Relaxed structures: Si11PC4

A second P atom was put on Si sites at different distances from the first, in P-doped Si3C. All runs used one cell of 16 atoms, in which the atoms and the lattice relaxed.

Si11PC4 (Imm2), relaxed in PBE (GPAW):
{"group": "Imm2", "cell": {"a": 6.837, "b": 7.021, "c": 9.943}, "sites": [["C", "4d", 0, 0.246, 0.999], ["C", "4d", 0, 0.2514, 0.4999], ["P", "2b", 0, 0.5, 0.8994], ["Si", "2a", 0, 0, 0.403], ["Si", "2a", 0, 0, 0.8982], ["Si", "2b", 0, 0.5, 0.3988], ["Si", "4c", 0.2496, 0.5, 0.2478], ["Si", "4c", 0.2498, 0, 0.2506], ["Si", "8e", 0.2486, 0.2503, 0.6015]]}

Si5PC2 (Cm), close pair, relaxed in PBE (GPAW):
{"group": "Cm", "cell": {"a": 11.826, "b": 7.13, "c": 6.669, "beta": 122.6}, "sites": [["C", "4b", 0.247, 0.247, 0.5018], ["C", "4b", 0.2527, 0.2233, 0.0052], ["P", "2a", 0.1652, 0.5, 0.8955], ["P", "2a", 0.4944, 0, 0.4986], ["Si", "2a", 0.0083, 0.5, 0.9898], ["Si", "2a", 0.1474, 0, 0.9044], ["Si", "2a", 0.1496, 0, 0.4039], ["Si", "2a", 0.1504, 0.5, 0.3967], ["Si", "2a", 0.4896, 0.5, 0.0017], ["Si", "2a", 0.4917, 0.5, 0.498], ["Si", "4b", 0.3481, 0.2464, 0.3462], ["Si", "4b", 0.3539, 0.2413, 0.8524]]}

Si5PC2 (P1), middle pair, relaxed in PBE (GPAW):
16
Lattice="0.0459 6.5764 0.024 -7.4134 -0.0459 -0.0788 3.786 3.3283 4.948" pbc="T T T"
C -3.658 3.269 0.019
C -3.5 6.566 0.005
C 0.009 3.314 0.079
P -5.249 6.606 0.72
Si -5.485 3.299 0.939
Si -1.846 3.288 0.959
Si -1.9 6.504 1.015
Si -5.409 5.064 2.35
Si -5.378 8.099 2.394
Si -1.768 8.227 2.629
Si -1.798 4.86 2.653
Si -3.718 4.875 3.911
Si 0.183 4.994 3.875
P -3.699 8.226 3.912
Si 0.193 8.215 3.918
C 3.264 3.243 4.788

Si5PC2 (Cm), far pair, relaxed in PBE (GPAW):
{"group": "Cm", "cell": {"a": 11.911, "b": 7.125, "c": 6.757, "beta": 124.51}, "sites": [["C", "4b", 0.2481, 0.2473, 0.4983], ["C", "4b", 0.2491, 0.2333, 0.9998], ["P", "2a", 0.1601, 0.5, 0.9083], ["P", "2a", 0.4925, 0.5, 0.994], ["Si", "2a", 0.0037, 0.5, 0.5096], ["Si", "2a", 0.0066, 0.5, 0.0002], ["Si", "2a", 0.1469, 0, 0.892], ["Si", "2a", 0.1485, 0, 0.4025], ["Si", "2a", 0.1542, 0.5, 0.4055], ["Si", "2a", 0.4896, 0.5, 0.4877], ["Si", "4b", 0.3505, 0.24, 0.8498], ["Si", "4b", 0.3513, 0.2429, 0.3523]]}
